Relaxed structures: Ba3CaTa2O9

In Ba3CaTa2O9, a fraction x of the Ba atoms was replaced by Sr. Every composition used one cell of 15 atoms with 3 of these sites, and the atoms and the lattice relaxed.

Ba3CaTa2O9 (P-3m1), relaxed in r2SCAN+D3(BJ) (our DFT code):
{"group": "P-3m1", "cell": {"a": 5.89, "c": 7.274}, "sites": [["Ba", "1a", 0, 0, 0], ["Ba", "2d", "1/3", "2/3", 0.3335], ["Ca", "1b", 0, 0, 0.5], ["O", "3e", 0, 0.5, 0], ["O", "6i", 0.177, 0.3539, 0.6866], ["Ta", "2d", "1/3", "2/3", 0.8318]]}

Ba2SrCaTa2O9 (P-3m1), relaxed in PBEsol (our DFT code):
{"group": "P-3m1", "cell": {"a": 5.825, "c": 7.275}, "sites": [["Ba", "2d", "1/3", "2/3", 0.3291], ["Ca", "1b", 0, 0, 0.5], ["O", "3e", 0, 0.5, 0], ["O", "6i", 0.1739, 0.3479, 0.6905], ["Sr", "1a", 0, 0, 0], ["Ta", "2d", "1/3", "2/3", 0.8328]]}

Ba2SrCaTa2O9 (P-3m1), relaxed in OFR2 (VASP):
{"group": "P-3m1", "cell": {"a": 5.836, "c": 7.283}, "sites": [["Ba", "2d", "1/3", "2/3", 0.3301], ["Ca", "1b", 0, 0, 0.5], ["O", "3e", 0, 0.5, 0], ["O", "6i", 0.1739, 0.3479, 0.6901], ["Sr", "1a", 0, 0, 0], ["Ta", "2d", "1/3", "2/3", 0.8332]]}

Ba2SrCaTa2O9 (P-3m1), relaxed in r2SCAN+D3(BJ) (our DFT code):
{"group": "P-3m1", "cell": {"a": 5.836, "c": 7.283}, "sites": [["Ba", "2d", "1/3", "2/3", 0.3312], ["Ca", "1b", 0, 0, 0.5], ["O", "3e", 0, 0.5, 0], ["O", "6i", 0.1746, 0.3491, 0.6908], ["Sr", "1a", 0, 0, 0], ["Ta", "2d", "1/3", "2/3", "5/6"]]}

BaSr2CaTa2O9 (P-3m1), unstable to distortion according to a learned potential, relaxed in PBEsol (our DFT code):
{"group": "P-3m1", "cell": {"a": 5.837, "c": 7.145}, "sites": [["Ba", "1a", 0, 0, 0], ["Ca", "1b", 0, 0, 0.5], ["O", "3e", 0, 0.5, 0], ["O", "6i", 0.1765, 0.3531, 0.6814], ["Sr", "2d", "1/3", "2/3", 0.3354], ["Ta", "2d", "1/3", "2/3", 0.8299]]}

BaSr2CaTa2O9 (P-3m1), unstable to distortion according to a learned potential, relaxed in r2SCAN+D3(BJ) (our DFT code):
{"group": "P-3m1", "cell": {"a": 5.849, "c": 7.142}, "sites": [["Ba", "1a", 0, 0, 0], ["Ca", "1b", 0, 0, 0.5], ["O", "3e", 0, 0.5, 0], ["O", "6i", 0.1774, 0.3548, 0.6808], ["Sr", "2d", "1/3", "2/3", 0.3378], ["Ta", "2d", "1/3", "2/3", 0.8299]]}

Sr3CaTa2O9 (P-3m1), unstable to distortion according to a learned potential, relaxed in PBEsol (our DFT code):
{"group": "P-3m1", "cell": {"a": 5.755, "c": 7.3}, "sites": [["Ca", "1b", 0, 0, 0.5], ["O", "3e", 0, 0.5, 0], ["O", "6i", 0.1711, 0.3423, 0.6925], ["Sr", "1a", 0, 0, 0], ["Sr", "2d", "1/3", "2/3", 0.3015], ["Ta", "2d", "1/3", "2/3", 0.8276]]}

Sr3CaTa2O9 (P-3m1), unstable to distortion according to a learned potential, relaxed in OFR2 (VASP):
{"group": "P-3m1", "cell": {"a": 5.781, "c": 7.243}, "sites": [["Ca", "1b", 0, 0, 0.5], ["O", "3e", 0, 0.5, 0], ["O", "6i", 0.1725, 0.345, 0.689], ["Sr", "1a", 0, 0, 0], ["Sr", "2d", "1/3", "2/3", 0.3159], ["Ta", "2d", "1/3", "2/3", 0.8294]]}

Sr3CaTa2O9 (P-3m1), unstable to distortion according to a learned potential, relaxed in r2SCAN+D3(BJ) (our DFT code):
{"group": "P-3m1", "cell": {"a": 5.779, "c": 7.205}, "sites": [["Ca", "1b", 0, 0, 0.5], ["O", "3e", 0, 0.5, 0], ["O", "6i", 0.1737, 0.3473, 0.6878], ["Sr", "1a", 0, 0, 0], ["Sr", "2d", "1/3", "2/3", 0.3222], ["Ta", "2d", "1/3", "2/3", 0.8299]]}
